Computed properties of W2Ga2Al7 (C2/m)

The starting structure is a calculated one from the Alexandria database (agm003326428).

Method
We optimised the atoms and lattice with plane-wave r2SCAN in our DFT code, keeping the symmetry. We then ran the hybrid HSE06 (our DFT code) and the hybrid HISS+SOC (our DFT code) on the result. For comparison we relaxed it with PBEsol (our DFT code).

Computing times, on virtual CPUs of a shared AMD EPYC server
Method | k-points | One run
r2SCAN (our DFT code) | 6×6×5 | 64 s on 1 CPU
r2SCAN (VASP) | 6×6×5 | not given
PBEsol (our DFT code) | 6×6×5 | 29 s on 1 CPU
rMS-RPBEl (VASP) | 6×6×5 | not given
r2SCAN+SOC (our DFT code) | 6×6×5 | 53 s on 2 CPUs
HSE06 (our DFT code) | 6×6×5 | 51 s on 4 CPUs
HISS+SOC (our DFT code) | 6×6×5 | 3.2 min on 12 CPUs
One run is the wall time to compute the 11-atom cell from scratch, at fixed geometry with those k-points, plus any analysis of its bands, orbitals and charges, which differs between methods.

HSE06 tends to make a metal's bands too wide and its moments too large, so a GGA is often nearer to measurement. HISS+SOC tends to make a metal's bands too wide and its moments too large, so a GGA is often nearer to measurement. HISS is a doubly range-separated hybrid on PBE, with exact exchange only at middle range. The density of states is a broadened average over interpolated bands, and can be 20% or more from the value at the Fermi level itself.

Structure
data_W2Ga2Al7
_symmetry_space_group_name_H-M 'C2/m'
_symmetry_Int_Tables_number 12
_cell_length_a 7.042
_cell_length_b 8.15
_cell_length_c 6.552
_cell_angle_alpha 90
_cell_angle_beta 110.48
_cell_angle_gamma 90
loop_
_atom_site_label
_atom_site_fract_x
_atom_site_fract_y
_atom_site_fract_z
Al1 0 0 0.5
Al2 0.7902 0 0.0141
Al3 0.3093 0.1957 0.3414
Ga1 0 0.2644 0
W1 0.6108 0 0.3019

Properties
Property | Method and value
Formation energy (eV/atom) | r2SCAN gives −0.061, PBEsol gives −0.063
Volume per atom (Å³) | r2SCAN gives 16.01, PBEsol gives 15.93
Bulk modulus (GPa) | PBEsol gives 120
Density of states within 0.4 eV of E_F (states/eV per atom) | r2SCAN gives 0.33, HSE06 gives 0.26, PBEsol gives 0.38, HISS+SOC gives 0.24
Shear modulus (GPa) | PBEsol gives 48
Debye temperature from elasticity (K) | PBEsol gives 358
Highest phonon at Γ (cm⁻¹) | PBEsol gives 384

It has no band gap in r2SCAN. It has none in HSE06 or HISS+SOC either.

Stability
At 0 K, PBEsol finds no imaginary vibration at the zone centre.